Crystal record: Ag2SiS3 (Cc)

The starting structure is a calculated one from the Open Quantum Materials Database.

We optimised the atoms and lattice with plane-wave r2SCAN in our DFT code, keeping the symmetry. For comparison we relaxed it with the hybrid HSE06 (our DFT code) and PBEsol (our DFT code).

Computing times, on virtual CPUs of a shared AMD EPYC server
Method | k-points | One run
r2SCAN (our DFT code) | 5×5×4 | 1.8 min on 1 CPU
PBEsol (our DFT code) | 5×5×4 | 63 s on 1 CPU
r2SCAN+D3(BJ)-ATM (our DFT code) | 5×5×4 | 54 s on 1 CPU
MS0 (VASP) | 5×5×4 | not given
HSE06 (our DFT code) | 3×3×3 | 64 s on 2 CPUs
HISS (our DFT code) | 3×3×3 | 66 s on 2 CPUs
One run is the wall time to compute the 12-atom cell from scratch, at fixed geometry with those k-points, plus any analysis of its bands, orbitals and charges, which differs between methods. Semilocal runs correct the energies, forces and stresses of HSE06 (our DFT code) and HISS (our DFT code) for a coarse k-mesh, and a single run's time leaves them out.

The formation energy's elemental references include the S8 molecule. The HSE06 k-mesh is coarse, which can put its gap about 0.05 eV off.

{"space_group": "Cc (No. 9)", "abc_angstrom": [6.604, 12.343, 6.427], "angles": [90, 103.98, 90], "sites": [["Si", "4a", 0.0208, 0.4207, 0.0162], ["S", "4a", 0.3954, 0.0601, 0.1627], ["S", "4a", 0.3693, 0.218, 0.5844], ["S", "4a", 0.3444, 0.4193, 0.0917], ["Ag", "4a", 0.4994, 0.5997, 0.002], ["Ag", "4a", 0.4661, 0.2381, 0.9855]]}

At 0 K, r2SCAN finds a vibration that is very soft or unstable, though PBEsol finds no imaginary vibration at the zone centre.

Property | Method and value
Band gap (eV) | r2SCAN gives 1.82, HSE06 gives 2.48, PBEsol gives 1.25
Formation energy (eV/atom) | r2SCAN gives −0.478, HSE06 gives −0.471, PBEsol gives −0.384
Volume per atom (Å³) | r2SCAN gives 21.18, HSE06 gives 21.52, PBEsol gives 20.44
Bulk modulus (GPa) | HSE06 gives 53, PBEsol gives 64

In r2SCAN the valence edge is mainly S p and Ag d; the conduction edge is mainly Ag s and S s. The hybrid HISS in our DFT code disagrees on the band gap, giving 3.11 eV. The machine-learned potential PET-MAD-S 1.6 has no result, as it relaxes the parent to another structure.